Computed properties of NaAgIn2Se4 (I-4)

This crystal was built from AgInSe2 (I-42d) by making a 1 + 1 superlattice of Ag and Na (110) planes.

The geometry is from r2SCAN (VASP, 450 eV cutoff) under symmetry constraints. Single-point runs followed with the hybrid PBE0 (VASP). Values from PBEsol (VASP) and the machine-learned potential PET-OMat-S+D3(BJ) follow a separate relaxation.

Computing times, on virtual CPUs of a shared Intel Xeon server
Method | k-points | One run
r2SCAN (VASP) | 5×5×5 | not given
r2SCAN (GPAW) | 5×5×5 | 3.7 min on 8 CPUs
PBEsol (VASP) | 5×5×5 | not given
MS2 (GPAW) | 5×5×5 | 3.7 min on 8 CPUs
PBE0 (VASP) | 3×3×3 | not given
PET-OMat-S+D3(BJ) | n/a | under 1 s on 1 CPU
One run is the wall time to compute the 8-atom cell from scratch, at fixed geometry with those k-points, plus any analysis of its bands, orbitals and charges, which differs between methods.

Tetragonal, I-4 (No. 82), with a = 6.359 Å, c = 11.577 Å
Se 8g (0.269, 0.259, 0.1295)
Na 2a (0, 0, 0)
Ag 2c (0, 1/2, 1/4)
In 2d (1/2, 0, 1/4), 2b (0, 0, 1/2)

Na has 4 Se at 2.81 Å; In has 4 Se at 2.60 to 2.61 Å; Ag has 4 Se at 2.69 Å.

At 0 K, PET-OMat-S+D3(BJ) finds no imaginary vibration in a supercell of 64 atoms.

Property | Method and value
Band gap (eV) | r2SCAN gives 1.10, PBE0 gives 2.28, PBEsol gives 0.57
Formation energy (eV/atom) | r2SCAN gives −0.759, PBEsol gives −0.558, PET-OMat-S+D3(BJ) gives −0.563
Volume per atom (Å³) | r2SCAN gives 29.26, PBEsol gives 28.75, PET-OMat-S+D3(BJ) gives 28.92
Bulk modulus (GPa) | PET-OMat-S+D3(BJ) gives 39
Harmonic-mean electron mass (m_e) | r2SCAN gives 0.147, PBEsol gives 0.095
Harmonic-mean hole mass (m_e) | r2SCAN gives 0.41, PBEsol gives 0.26

In r2SCAN the gap is direct; the valence edge is mainly Se p and Ag d; the conduction edge is mainly In s, Se s and Se p.